Relaxed structures: SrSbSe3

In a sheet of SrSbSe3, a fraction x of the Sb atoms was replaced by P. Every composition used one cell of 10 atoms with 2 of these sites, and the atoms and the in-plane lattice relaxed.

A sheet of SrSbSe3, relaxed in PBEsol (GPAW):
10
Lattice="7.1244 0 0 -3.5622 6.1699 0 0 0 16.9368" pbc="T T F"
Se 0.721 1.762 6.564
Se -2.397 4.665 6.564
Se 1.676 5.913 6.564
Sb 0 4.113 7.078
Sr 3.562 2.057 7.825
Sr 0 0 9.112
Sb 0 4.113 9.859
Se 2.841 0.295 10.373
Se 5.448 2.313 10.373
Se 2.397 3.562 10.373

A sheet of Sr2SbPSe6, relaxed in PBEsol (GPAW):
10
Lattice="7.018 0 0 -3.509 6.0777 0 0 0 16.7459" pbc="T T F"
Se 0.532 1.985 6.565
Se -2.056 4.625 6.565
Se 1.524 5.546 6.565
P 0 4.052 7.159
Sr 3.509 2.026 7.598
Sr 0 0 8.995
Sb 0 4.052 9.683
Se 2.815 0.324 10.2
Se 5.329 2.276 10.2
Se 2.382 3.477 10.2

A sheet of SrPSe3, relaxed in PBEsol (GPAW):
10
Lattice="6.86 0 0 -3.43 5.9409 0 0 0 16.6183" pbc="T T F"
Se 0.463 1.888 6.593
Se -2.027 4.596 6.593
Se 1.564 5.398 6.593
P 0 3.961 7.19
Sr 3.43 1.98 7.495
Sr 0 0 9.123
P 0 3.961 9.428
Se 2.967 0.093 10.025
Se 5.296 2.523 10.025
Se 2.027 3.325 10.025
